Relaxed structures: Mn3N2

In Mn3N2, one N atom in 16 was replaced by F or Se. All runs used one cell of 40 atoms, in which the atoms and the lattice relaxed.

F substituting for N in Mn3N2 (I4/mmm), 1 in 16, spin-polarized, relaxed in PBEsol:
{"group": "I4mm", "cell": {"a": 5.663, "c": 23.192}, "sites": [["F", "2a", 0, 0, 0.5857], ["Mn", "2a", 0, 0, 0.1713], ["Mn", "2a", 0, 0, 0.3303], ["Mn", "2a", 0, 0, 0.4968], ["Mn", "2a", 0, 0, 0.6853], ["Mn", "2a", 0, 0, 0.8268], ["Mn", "2a", 0, 0, 0.9977], ["Mn", "4b", 0, 0.5, 0.1708], ["Mn", "4b", 0, 0.5, 0.3291], ["Mn", "4b", 0, 0.5, 0.4996], ["Mn", "8c", 0.2343, 0.2343, 0.0784], ["Mn", "8c", 0.2359, 0.2359, 0.2503], ["Mn", "8c", 0.2484, 0.2484, 0.9198], ["N", "2a", 0, 0, 0.081], ["N", "2a", 0, 0, 0.4187], ["N", "2a", 0, 0, 0.9171], ["N", "4b", 0, 0.5, 0.0811], ["N", "4b", 0, 0.5, 0.4181], ["N", "8c", 0.2482, 0.2482, 0.6685], ["N", "8c", 0.2498, 0.2498, 0.3311]]}

F substituting for N in Mn3N2 (I4/mmm), 1 in 16, spin-polarized, relaxed in r2SCAN:
{"group": "I4mm", "cell": {"a": 5.967, "c": 24.193}, "sites": [["F", "2a", 0, 0, 0.5807], ["Mn", "2a", 0, 0, 0.1686], ["Mn", "2a", 0, 0, 0.3325], ["Mn", "2a", 0, 0, 0.4953], ["Mn", "2a", 0, 0, 0.6825], ["Mn", "2a", 0, 0, 0.8314], ["Mn", "2a", 0, 0, 0.999], ["Mn", "4b", 0, 0.5, 0.1664], ["Mn", "4b", 0, 0.5, 0.3328], ["Mn", "4b", 0, 0.5, 0.4994], ["Mn", "8c", 0.2387, 0.2387, 0.0837], ["Mn", "8c", 0.2454, 0.2454, 0.2502], ["Mn", "8c", 0.2492, 0.2492, 0.9159], ["N", "2a", 0, 0, 0.0799], ["N", "2a", 0, 0, 0.4178], ["N", "2a", 0, 0, 0.9191], ["N", "4b", 0, 0.5, 0.0795], ["N", "4b", 0, 0.5, 0.4192], ["N", "8c", 0.2479, 0.2479, 0.67], ["N", "8c", 0.2486, 0.2486, 0.3298]]}

Se substituting for N in Mn3N2 (I4/mmm), 1 in 16, spin-polarized, relaxed in PBEsol:
{"group": "I4mm", "cell": {"a": 5.655, "c": 24.221}, "sites": [["Mn", "2a", 0, 0, 0.1807], ["Mn", "2a", 0, 0, 0.3232], ["Mn", "2a", 0, 0, 0.4809], ["Mn", "2a", 0, 0, 0.6755], ["Mn", "2a", 0, 0, 0.827], ["Mn", "2a", 0, 0, 0.9913], ["Mn", "4b", 0, 0.5, 0.1674], ["Mn", "4b", 0, 0.5, 0.3349], ["Mn", "4b", 0, 0.5, 0.4994], ["Mn", "8c", 0.2206, 0.2206, 0.0947], ["Mn", "8c", 0.2491, 0.2491, 0.9138], ["Mn", "8c", 0.2496, 0.2496, 0.7521], ["N", "2a", 0, 0, 0.0662], ["N", "2a", 0, 0, 0.4061], ["N", "2a", 0, 0, 0.9123], ["N", "4b", 0, 0.5, 0.0819], ["N", "4b", 0, 0.5, 0.4202], ["N", "8c", 0.2481, 0.2481, 0.1742], ["N", "8c", 0.2497, 0.2497, 0.8298], ["Se", "2a", 0, 0, 0.5708]]}

Se substituting for N in Mn3N2 (I4/mmm), 1 in 16, spin-polarized, relaxed in r2SCAN (doubtful):
{"group": "I4mm", "cell": {"a": 6.052, "c": 24.453}, "sites": [["Mn", "2a", 0, 0, 0.1704], ["Mn", "2a", 0, 0, 0.3297], ["Mn", "2a", 0, 0, 0.4869], ["Mn", "2a", 0, 0, 0.6813], ["Mn", "2a", 0, 0, 0.832], ["Mn", "2a", 0, 0, 0.9985], ["Mn", "4b", 0, 0.5, 0.1669], ["Mn", "4b", 0, 0.5, 0.3336], ["Mn", "4b", 0, 0.5, 0.4995], ["Mn", "8c", 0.2297, 0.2297, 0.0863], ["Mn", "8c", 0.2476, 0.2476, 0.251], ["Mn", "8c", 0.2487, 0.2487, 0.9144], ["N", "2a", 0, 0, 0.0793], ["N", "2a", 0, 0, 0.4119], ["N", "2a", 0, 0, 0.9192], ["N", "4b", 0, 0.5, 0.0804], ["N", "4b", 0, 0.5, 0.4192], ["N", "8c", 0.2433, 0.2433, 0.1718], ["N", "8c", 0.2459, 0.2459, 0.8297], ["Se", "2a", 0, 0, 0.5794]]}
